Relaxed structures: BiGaSnTe

In BiGaSnTe, one Sn atom in 7 was replaced by Si or P. All runs used one cell of 28 atoms, in which the atoms and the lattice relaxed.

BiGaSnTe (R3m), relaxed in HSE06+D3(BJ) (our DFT code):
{"group": "R3m", "cell": {"a": 4.234, "c": 24.765}, "sites": [["Bi", "3a", 0, 0, 0.8286], ["Ga", "3a", 0, 0, 0.999], ["Sn", "3a", 0, 0, 0.1034], ["Te", "3a", 0, 0, 0.2852]]}

BiGaSnTe (R3m), relaxed in LDA (CP2K):
{"group": "R3m", "cell": {"a": 4.248, "c": 24.812}, "sites": [["Bi", "3a", 0, 0, 0.1727], ["Ga", "3a", 0, 0, 0.0004], ["Sn", "3a", 0, 0, 0.8965], ["Te", "3a", 0, 0, 0.7143]]}

Si substituting for Sn in BiGaSnTe (R3m), 1 in 7, relaxed in r2SCAN+D3(BJ) (our DFT code):
{"group": "R3", "cell": {"a": 11.296, "c": 25.491}, "sites": [["Bi", "3a", 0, 0, 0.8273], ["Bi", "9b", 0.0527, 0.8107, 0.4931], ["Bi", "9b", 0.1566, 0.4464, 0.8206], ["Ga", "3a", 0, 0, 0.0065], ["Ga", "9b", 0.0468, 0.8099, 0.6667], ["Ga", "9b", 0.1445, 0.4298, 0.0007], ["Si", "3a", 0, 0, 0.1002], ["Sn", "9b", 0.0497, 0.8117, 0.7687], ["Sn", "9b", 0.1462, 0.4277, 0.1027], ["Te", "3a", 0, 0, 0.2873], ["Te", "9b", 0.0469, 0.8122, 0.957], ["Te", "9b", 0.1415, 0.4271, 0.2876]]}

Si substituting for Sn in BiGaSnTe (R3m), 1 in 7, relaxed in rVV10 (our DFT code):
{"group": "R3", "cell": {"a": 11.586, "c": 25.251}, "sites": [["Bi", "3a", 0, 0, 0.8312], ["Bi", "9b", 0.053, 0.8109, 0.4961], ["Bi", "9b", 0.1568, 0.4471, 0.8236], ["Ga", "3a", 0, 0, 0.0056], ["Ga", "9b", 0.0468, 0.8101, 0.6651], ["Ga", "9b", 0.1443, 0.4296, 0.9986], ["Si", "3a", 0, 0, 0.1022], ["Sn", "9b", 0.0502, 0.8123, 0.7708], ["Sn", "9b", 0.1463, 0.4276, 0.1043], ["Te", "3a", 0, 0, 0.2837], ["Te", "9b", 0.0464, 0.8126, 0.954], ["Te", "9b", 0.1416, 0.4273, 0.2841]]}

Si substituting for Sn in BiGaSnTe (R3m), 1 in 7, relaxed in HSE06+D3(BJ) (our DFT code):
{"group": "R3", "cell": {"a": 11.137, "c": 24.702}, "sites": [["Bi", "3a", 0, 0, 0.1697], ["Bi", "9b", 0.0443, 0.221, 0.8427], ["Bi", "9b", 0.1435, 0.7195, 0.1705], ["Ga", "3a", 0, 0, 0.9943], ["Ga", "9b", 0.0477, 0.2369, 0.667], ["Ga", "9b", 0.1432, 0.7135, 0.0017], ["Si", "3a", 0, 0, 0.8981], ["Sn", "9b", 0.0518, 0.2392, 0.5626], ["Sn", "9b", 0.1454, 0.7166, 0.8972], ["Te", "3a", 0, 0, 0.7153], ["Te", "9b", 0.0478, 0.2399, 0.3824], ["Te", "9b", 0.1463, 0.7142, 0.7127]]}

Si substituting for Sn in BiGaSnTe (R3m), 1 in 7, relaxed in LDA (CP2K):
{"group": "R3", "cell": {"a": 11.174, "c": 24.766}, "sites": [["Bi", "3a", 0, 0, 0.8291], ["Bi", "9b", 0.0522, 0.8109, 0.4948], ["Bi", "9b", 0.155, 0.4446, 0.823], ["Ga", "3a", 0, 0, 0.006], ["Ga", "9b", 0.0469, 0.8099, 0.6661], ["Ga", "9b", 0.1442, 0.4296, 0.9998], ["Si", "3a", 0, 0, 0.1021], ["Sn", "9b", 0.0495, 0.8114, 0.77], ["Sn", "9b", 0.1458, 0.4276, 0.1037], ["Te", "3a", 0, 0, 0.2847], ["Te", "9b", 0.0467, 0.8124, 0.9545], ["Te", "9b", 0.1417, 0.4275, 0.2851]]}

P substituting for Sn in BiGaSnTe (R3m), 1 in 7, relaxed in r2SCAN+D3(BJ) (our DFT code):
{"group": "R3", "cell": {"a": 11.253, "c": 25.428}, "sites": [["Bi", "3a", 0, 0, 0.1705], ["Bi", "9b", 0.0428, 0.2172, 0.8452], ["Bi", "9b", 0.1443, 0.7232, 0.1713], ["Ga", "3a", 0, 0, 0.9958], ["Ga", "9b", 0.0467, 0.2356, 0.6657], ["Ga", "9b", 0.1451, 0.7145, 0.001], ["P", "3a", 0, 0, 0.9016], ["Sn", "9b", 0.0543, 0.2382, 0.5629], ["Sn", "9b", 0.1462, 0.7167, 0.8981], ["Te", "3a", 0, 0, 0.7132], ["Te", "9b", 0.0492, 0.2413, 0.3807], ["Te", "9b", 0.1452, 0.7148, 0.7107]]}

P substituting for Sn in BiGaSnTe (R3m), 1 in 7, relaxed in rVV10 (our DFT code):
{"group": "R3", "cell": {"a": 11.548, "c": 25.292}, "sites": [["Bi", "3a", 0, 0, 0.1677], ["Bi", "9b", 0.0423, 0.2162, 0.8426], ["Bi", "9b", 0.144, 0.7232, 0.1689], ["Ga", "3a", 0, 0, 0.9969], ["Ga", "9b", 0.0464, 0.2358, 0.667], ["Ga", "9b", 0.1452, 0.7145, 0.0024], ["P", "3a", 0, 0, 0.9], ["Sn", "9b", 0.0544, 0.2386, 0.5612], ["Sn", "9b", 0.1468, 0.7177, 0.8963], ["Te", "3a", 0, 0, 0.7158], ["Te", "9b", 0.0493, 0.2414, 0.3839], ["Te", "9b", 0.1457, 0.7149, 0.7134]]}

P substituting for Sn in BiGaSnTe (R3m), 1 in 7, relaxed in HSE06+D3(BJ) (our DFT code):
{"group": "R3", "cell": {"a": 11.095, "c": 24.686}, "sites": [["Bi", "3a", 0, 0, 0.8322], ["Bi", "9b", 0.0571, 0.8101, 0.4983], ["Bi", "9b", 0.1594, 0.449, 0.8246], ["Ga", "3a", 0, 0, 0.0037], ["Ga", "9b", 0.048, 0.8117, 0.6639], ["Ga", "9b", 0.1439, 0.431, 0.0004], ["P", "3a", 0, 0, 0.1], ["Sn", "9b", 0.0507, 0.8138, 0.7691], ["Sn", "9b", 0.1495, 0.4282, 0.1053], ["Te", "3a", 0, 0, 0.2847], ["Te", "9b", 0.0491, 0.8129, 0.9533], ["Te", "9b", 0.1408, 0.4245, 0.2827]]}

P substituting for Sn in BiGaSnTe (R3m), 1 in 7, relaxed in LDA (CP2K):
{"group": "R3", "cell": {"a": 11.136, "c": 24.795}, "sites": [["Bi", "3a", 0, 0, 0.8305], ["Bi", "9b", 0.0557, 0.8107, 0.4965], ["Bi", "9b", 0.157, 0.4469, 0.8237], ["Ga", "3a", 0, 0, 0.004], ["Ga", "9b", 0.0478, 0.8114, 0.6652], ["Ga", "9b", 0.1442, 0.4307, 0.0006], ["P", "3a", 0, 0, 0.1005], ["Sn", "9b", 0.05, 0.8125, 0.7695], ["Sn", "9b", 0.1487, 0.4282, 0.1046], ["Te", "3a", 0, 0, 0.2849], ["Te", "9b", 0.0482, 0.8119, 0.9537], ["Te", "9b", 0.1412, 0.4254, 0.2838]]}
